Relaxed structures: IrO2

In IrO2, a fraction x of the Ir atoms was replaced by W. Every composition used one cell of 12 atoms with 4 of these sites, and the atoms and the lattice relaxed.

IrO2 (P42/mnm), relaxed in r2SCAN (VASP):
{"group": "P4_2/mnm", "cell": {"a": 4.507, "c": 3.178}, "sites": [["Ir", "2a", 0, 0, 0], ["O", "4f", 0.1913, 0.8087, 0.5]]}

Ir3WO8 (Immm), relaxed in r2SCAN (VASP):
{"group": "Immm", "cell": {"a": 6.297, "b": 6.442, "c": 6.512}, "sites": [["Ir", "2b", 0, 0.5, 0.5], ["Ir", "4f", 0.2485, 0, 0.5], ["O", "4g", 0, 0.3032, 0], ["O", "4h", 0, 0.1935, 0.5], ["O", "8m", 0.2383, 0, 0.191], ["W", "2a", 0, 0, 0]]}

Ir3WO8 (Immm), relaxed in PBEsol (Quantum ESPRESSO):
{"group": "Immm", "cell": {"a": 6.275, "b": 6.39, "c": 6.457}, "sites": [["Ir", "2b", 0, 0.5, 0.5], ["Ir", "4f", 0.2489, 0, 0.5], ["O", "4g", 0, 0.3058, 0], ["O", "4h", 0, 0.1931, 0.5], ["O", "8m", 0.2414, 0, 0.1914], ["W", "2a", 0, 0, 0]]}

IrWO4 (I41md), relaxed in r2SCAN (VASP):
{"group": "I4_1md", "cell": {"a": 6.519, "c": 6.319}, "sites": [["Ir", "4a", 0, 0, 0.4991], ["O", "8b", 0, 0.3045, 0.0073], ["O", "8b", 0, 0.3098, 0.4899], ["W", "4a", 0, 0, 0.0064]]}

IrWO4 (I41md), relaxed in PBEsol (Quantum ESPRESSO):
{"group": "I4_1md", "cell": {"a": 6.498, "c": 6.257}, "sites": [["Ir", "4a", 0, 0, 0.499], ["O", "8b", 0, 0.3059, 0.0061], ["O", "8b", 0, 0.3071, 0.4912], ["W", "4a", 0, 0, 0.0063]]}

IrW3O8 (Immm), unstable to distortion according to a learned potential, relaxed in r2SCAN (VASP):
{"group": "Immm", "cell": {"a": 5.647, "b": 6.881, "c": 6.942}, "sites": [["Ir", "2c", 0, 0, 0.5], ["O", "4i", 0, 0, 0.2183], ["O", "4j", 0, 0.5, 0.2972], ["O", "8n", 0.2331, 0.2874, 0], ["W", "2d", 0, 0.5, 0], ["W", "4e", 0.2257, 0, 0]]}

IrW3O8 (Immm), unstable to distortion according to a learned potential, relaxed in PBEsol (Quantum ESPRESSO):
{"group": "Immm", "cell": {"a": 5.569, "b": 6.892, "c": 6.916}, "sites": [["Ir", "2c", 0, 0, 0.5], ["O", "4i", 0, 0, 0.219], ["O", "4j", 0, 0.5, 0.2936], ["O", "8n", 0.2364, 0.2859, 0], ["W", "2d", 0, 0.5, 0], ["W", "4e", 0.2293, 0, 0]]}
